Computed properties of CuGaF4 (Cmmm)

This crystal was built from CuInF4 (Cmmm; itself made from FeF2 by substitution) by replacing In by Ga.

How was it computed?
Structure relaxed by PBEsol in the program GPAW. Relaxed separately: the machine-learned potential SevenNet-l3i5.

Computing times, on virtual CPUs of a shared server
Method | k-points | One run
PBEsol (GPAW) | 8×8×11 | 3.9 min on 2 CPUs
MS2 (GPAW) | 8×8×11 | 7.6 min on 2 CPUs
SevenNet-l3i5 | n/a | under 1 s on 1 CPU
One run is the wall time to compute the 6-atom cell from scratch, at fixed geometry with those k-points, plus any analysis of its bands, orbitals and charges, which differs between methods.

A machine-learned potential finds that this structure, once disturbed, distorts and gains at least 28 meV per atom. The density of states is a broadened average over interpolated bands, and can be 20% or more from the value at the Fermi level itself. The orbitals' densities at the program's own Fermi level add up to more than the PBEsol density of states. Two such values in three are over 10% too low, and some by half.

Where are the atoms?
The crystal is orthorhombic (Cmmm). Its primitive cell in extended XYZ format, in Å:
6
Lattice="3.365 -3.6552 0 3.365 3.6552 0 0 0 3.0484" pbc="T T T"
F 3.365 -1.273 0
F 1.45 0 1.524
F 3.365 1.273 0
F 5.28 0 1.524
Cu 0 0 0
Ga 3.365 0 1.524

What does the calculation predict?
Formation energy (eV/atom): PBEsol gives −1.961, SevenNet-l3i5 gives −2.052
Volume per atom (Å³): PBEsol gives 12.50, SevenNet-l3i5 gives 12.85
Density of states at E_F (states/eV per atom): PBEsol gives 0.25

It has no band gap in PBEsol, and the states at the Fermi level are mainly Cu d.

What is known of its stability?
At 0 K, SevenNet-l3i5 finds it unstable against strain.